Relaxed structures: Y5SnTe4

One point defect at a time was put into Y5SnTe4: Y vacancy (next to 2 Sn and 4 Te); Y-on-Te antisite; Sn interstitial. The perfect cell has 30 atoms. Its lattice was held, and the atoms relaxed.

Y5SnTe4 (I4/m), relaxed in r2SCAN:
{"group": "I4/m", "cell": {"a": 9.804, "c": 6.167}, "sites": [["Sn", "2b", 0, 0, 0.5], ["Te", "8h", 0.0964, 0.3029, 0], ["Y", "2a", 0, 0, 0], ["Y", "8h", 0.0993, 0.2897, 0.5]]}

Y5SnTe4 (I4/m), relaxed in PBEsol:
{"group": "I4/m", "cell": {"a": 9.657, "c": 6.08}, "sites": [["Sn", "2b", 0, 0, 0.5], ["Te", "8h", 0.0968, 0.3024, 0], ["Y", "2a", 0, 0, 0], ["Y", "8h", 0.0998, 0.2922, 0.5]]}

A neutral Y vacancy (next to 2 Sn and 4 Te) in Y5SnTe4 (I4/m), 30-atom cell, relaxed in r2SCAN:
{"group": "I4/m", "cell": {"a": 9.804, "c": 18.5}, "sites": [["Sn", "2b", 0, 0, 0.5], ["Sn", "4e", 0, 0, 0.1643], ["Te", "8h", 0.0971, 0.6995, 0], ["Te", "16i", 0.0965, 0.6974, 0.3329], ["Y", "4e", 0, 0, 0.3341], ["Y", "8h", 0.0993, 0.7064, 0.5], ["Y", "16i", 0.0972, 0.7119, 0.1655]]}

A neutral Y vacancy (next to 2 Sn and 4 Te) in Y5SnTe4 (I4/m), 30-atom cell, relaxed in PBEsol:
{"group": "I4/m", "cell": {"a": 9.657, "c": 18.239}, "sites": [["Sn", "2b", 0, 0, 0.5], ["Sn", "4e", 0, 0, 0.1618], ["Te", "8h", 0.0967, 0.706, 0], ["Te", "16i", 0.0968, 0.698, 0.333], ["Y", "4e", 0, 0, 0.333], ["Y", "8h", 0.0967, 0.7029, 0.5], ["Y", "16i", 0.098, 0.7085, 0.1657]]}

A neutral Y-on-Te antisite in Y5SnTe4 (I4/m), 30-atom cell, relaxed in r2SCAN:
30
Lattice="0 9.8036 0 9.8036 0 0 -4.9018 -4.9018 -9.2499" pbc="T T T"
Sn 4.723 4.94 -6.299
Te -1.129 -2.914 -6.225
Y 5.675 -2.02 -6.173
Te -3.072 0.947 -6.174
Y 3.833 2.066 -6.156
Y -2.166 3.939 -6.154
Te 2.824 -0.878 -6.133
Y -0.105 0.035 -6.117
Te 0.848 2.97 -6.133
Y 1.822 5.941 -6.117
Y 2.736 -0.963 -3.095
Y 6.723 1.039 -3.133
Y 0.774 2.882 -3.077
Te 7.726 4.024 -3.117
Y 4.797 4.937 -3.133
Te 1.83 5.849 -3.075
Y -1.068 6.968 -3.094
Te 5.75 7.871 -3.117
Sn -0.179 0.038 -2.951
Te 3.773 1.988 -3.025
Y 8.024 0.984 0
Y 4.743 1.843 0
Te 0.842 2.845 0
Y 7.628 4.087 0
Sn 4.822 4.972 0
Y 1.99 5.844 0
Te 8.925 6.747 0
Y 6.12 7.836 0
Te 3.35 8.778 0
Y 0.575 9.342 0

A neutral Y-on-Te antisite in Y5SnTe4 (I4/m), 30-atom cell, relaxed in PBEsol:
30
Lattice="0 9.6566 0 9.6566 0 0 -4.8283 -4.8283 -9.1193" pbc="T T T"
Sn 4.629 4.866 -6.229
Te -1.135 -2.863 -6.134
Y 5.584 -1.965 -6.065
Te 2.762 -0.887 -6.074
Te -3.027 0.936 -6.104
Y 3.757 2 -6.062
Te 0.83 2.932 -6.073
Y -0.112 0.035 -6.008
Y -2.122 3.877 -6.045
Y 1.761 5.859 -5.987
Y 2.706 -0.951 -3.075
Y 6.589 1.03 -3.132
Y 0.755 2.863 -3.054
Y 4.717 4.864 -3.112
Y -1.072 6.829 -3.057
Te 3.694 1.965 -2.986
Te 7.59 3.941 -3.046
Te 1.802 5.764 -3.015
Te 5.658 7.76 -3.047
Sn -0.2 0.038 -2.89
Y 7.891 0.991 0
Y 4.487 1.87 0
Te 0.91 2.757 0
Y 7.587 4.048 0
Sn 4.798 4.906 0
Y 1.986 5.719 0
Te 8.85 6.671 0
Y 6.083 7.701 0
Te 3.353 8.608 0
Y 0.628 9.23 0

A neutral Sn interstitial in Y5SnTe4 (I4/m), 30-atom cell, relaxed in r2SCAN:
31
Lattice="0 9.8036 0 9.8036 0 0 -4.9018 -4.9018 -9.2499" pbc="T T T"
Te 1.836 -4.003 -9.23
Sn -0.14 -0.088 -9.242
Te 3.836 1.895 -9.203
Te -2.075 3.873 -9.201
Y 4.791 4.862 -9.215
Te -4.075 -2.012 -9.117
Te 0.827 2.89 -6.3
Te -1.066 -3.007 -6.213
Te 2.827 -1.028 -6.216
Y -0.111 -0.04 -6.201
Te -3.065 0.899 -6.187
Sn 4.762 4.814 -6.174
Y 3.854 1.961 -6.13
Y -2.202 3.9 -6.108
Y 1.895 5.766 -6.131
Y 5.732 -2.148 -5.867
Te 6.935 -1.316 -3.083
Y 2.256 -1.015 -3.083
Sn -0.304 0.184 -3.083
Te 3.698 1.542 -3.083
Y 6.791 1.533 -3.083
Y 0.856 2.88 -3.083
Te 7.841 4.22 -3.083
Y 4.744 4.262 -3.083
Sn 1.989 5.588 -3.083
Y -0.574 6.793 -3.083
Te 4.52 7.087 -3.083
Y 5.732 7.656 -0.299
Y 7.602 3.9 -0.058
Y 3.854 1.961 -0.037
Y 1.895 5.766 -0.035

A neutral Sn interstitial in Y5SnTe4 (I4/m), 30-atom cell, relaxed in PBEsol:
31
Lattice="0 9.6566 0 9.6566 0 0 -4.8283 -4.8283 -9.1193" pbc="T T T"
Te 1.813 -3.941 -9.117
Te 3.773 1.876 -9.084
Te -2.043 3.8 -9.081
Y 4.726 4.787 -9.078
Te -4.011 -1.983 -8.989
Te 0.817 2.845 -6.21
Te -1.055 -2.952 -6.115
Te 2.786 -1.028 -6.118
Y -0.103 -0.041 -6.121
Te -3.015 0.887 -6.082
Y 3.779 1.9 -6.052
Sn 4.687 4.737 -6.072
Y 1.842 5.689 -6.067
Y -2.139 3.841 -6.032
Y 5.655 -2.093 -5.798
Te 6.833 -1.281 -3.04
Y 2.213 -1.01 -3.04
Sn -0.32 0.192 -3.04
Te 3.626 1.503 -3.04
Y 6.668 1.54 -3.04
Y 0.837 2.841 -3.04
Y 4.686 4.172 -3.04
Te 7.728 4.183 -3.04
Sn 1.984 5.494 -3.04
Y -0.551 6.701 -3.04
Te 4.462 6.968 -3.04
Y 5.655 7.563 -0.281
Y 3.779 1.9 -0.028
Y 7.518 3.841 -0.047
Sn 4.687 4.737 -0.007
Y 1.842 5.689 -0.013
